Computed properties of NaLiNb2S6 (R3)

This crystal was built from NaLiNb2O6 (R3; itself made from LiNbO3 by substitution) by replacing O by S.

How was it computed?
PBE: plane-wave DFT (VASP), gave the structure
HSE03: hybrid DFT (VASP), at the PBE geometry
r2SCAN: meta-GGA DFT (Quantum ESPRESSO), at the PBE geometry

Computing times, on virtual CPUs of a shared server
Method | k-points | One run
PBE (VASP) | 5×5×5 | not given
r2SCAN (Quantum ESPRESSO) | 5×5×5 | 8.7 min on 8 CPUs
HSE03 (VASP) | 3×3×3 | not given
One run is the wall time to compute the 10-atom cell from scratch, at fixed geometry with those k-points, plus any analysis of its bands, orbitals and charges, which differs between methods.

The formation energy's elemental references include the S8 molecule.

Where are the atoms?
Trigonal, R3 (No. 146, hexagonal axes), with a = 6.528 Å, c = 17.050 Å
Li 3a (0, 0, 0.2862)
S 9b (0.0724, 0.3406, 0.0626), 9b (0.0010, 0.6279, 0.2312)
Na 3a (0, 0, 0.7745)
Nb 3a (0, 0, 0.9991), 3a (0, 0, 0.5024)

Na has 6 S at 2.74 to 2.95 Å; Li has 6 S at 2.61 to 2.70 Å; Nb has 6 S at 2.30 to 2.69 Å.

What is known of its stability?
At 0 K, PBE finds it unstable against strain.

What does the calculation predict?
Property | Method and value
Band gap (eV) | PBE gives 0.91, HSE03 gives 1.34, r2SCAN gives 1.10
Formation energy (eV/atom) | PBE gives −0.902
Volume per atom (Å³) | PBE gives 20.98
Harmonic-mean electron mass (m_e) | PBE gives 0.607
Harmonic-mean hole mass (m_e) | PBE gives 1.25
Highest TO phonon at Γ (cm⁻¹) | PBE gives 443

In PBE the gap is indirect; the valence edge is mainly S p; the conduction edge is mainly Nb d.